Relaxed structures: Nb2PN

The amount of Se in Nb2PN was varied, by putting it in place of one P atom in cells of 32 and 16 atoms. In each cell the atoms and the lattice relaxed.

Nb2PN (P63/mmc), relaxed in PBEsol (VASP):
{"group": "P6_3/mmc", "cell": {"a": 3.237, "c": 11.523}, "sites": [["N", "2a", 0, 0, 0], ["Nb", "4f", "1/3", "2/3", 0.0978], ["P", "2d", "1/3", "2/3", 0.75]]}

Nb2PN (P63/mmc), relaxed in SCAN (VASP):
{"group": "P6_3/mmc", "cell": {"a": 3.312, "c": 11.463}, "sites": [["N", "2a", 0, 0, 0], ["Nb", "4f", "1/3", "2/3", 0.0976], ["P", "2d", "1/3", "2/3", 0.75]]}

Se substituting for P in Nb2PN (P63/mmc), 12.5% Se, relaxed in PBEsol (VASP):
{"group": "P-6m2", "cell": {"a": 6.52, "c": 11.489}, "sites": [["N", "2h", "1/3", "2/3", 0.2389], ["N", "6n", 0.3311, 0.1655, 0.2526], ["Nb", "2g", 0, 0, 0.1551], ["Nb", "2i", "2/3", "1/3", 0.3452], ["Nb", "6n", 0.1757, 0.3514, 0.3444], ["Nb", "6n", 0.5019, 0.0038, 0.1507], ["P", "1e", "2/3", "1/3", 0], ["P", "3j", 0.1652, 0.3303, 0], ["P", "3k", 0.0037, 0.5019, 0.5], ["Se", "1b", 0, 0, 0.5]]}

Se substituting for P in Nb2PN (P63/mmc), 12.5% Se, relaxed in SCAN (VASP):
{"group": "P-6m2", "cell": {"a": 6.657, "c": 11.464}, "sites": [["N", "2h", "1/3", "2/3", 0.2313], ["N", "6n", 0.3259, 0.1629, 0.255], ["Nb", "2g", 0, 0, 0.1546], ["Nb", "2i", "2/3", "1/3", 0.3429], ["Nb", "6n", 0.1798, 0.3596, 0.3456], ["Nb", "6n", 0.5042, 0.0084, 0.1507], ["P", "1e", "2/3", "1/3", 0], ["P", "3j", 0.1647, 0.3294, 0], ["P", "3k", 0.003, 0.5015, 0.5], ["Se", "1b", 0, 0, 0.5]]}

Se substituting for P in Nb2PN (P63/mmc), 25% Se, relaxed in PBEsol (VASP):
16
Lattice="3.2716 0 0 -1.6358 2.8332 0 0 0 23.0926" pbc="T T T"
Nb 0 1.889 1.051
P 1.636 0.944 2.801
Nb 0 1.889 4.492
N 0 0 5.699
Nb 1.636 0.944 6.671
Se 0 1.889 8.66
Nb 1.636 0.944 10.649
N 0 0 11.62
Nb 0 1.889 12.827
P 1.636 0.944 14.518
Nb 0 1.889 16.268
N 0 0 17.364
Nb 1.636 0.944 18.461
P 0 1.889 20.206
Nb 1.636 0.944 21.951
N 0 0 23.048

Se substituting for P in Nb2PN (P63/mmc), 25% Se, relaxed in SCAN (VASP):
16
Lattice="3.3455 0 0 -1.6728 2.8973 0 0 0 23.015" pbc="T T T"
Nb 0 1.932 1.037
P 1.673 0.966 2.792
Nb 0 1.932 4.456
N 0 0 5.712
Nb 1.673 0.966 6.628
Se 0 1.932 8.631
Nb 1.673 0.966 10.634
N 0 0 11.549
Nb 0 1.932 12.805
P 1.673 0.966 14.469
Nb 0 1.932 16.224
N 0 0 17.304
Nb 1.673 0.966 18.399
P 0 1.932 20.138
Nb 1.673 0.966 21.878
N 0 0 22.972
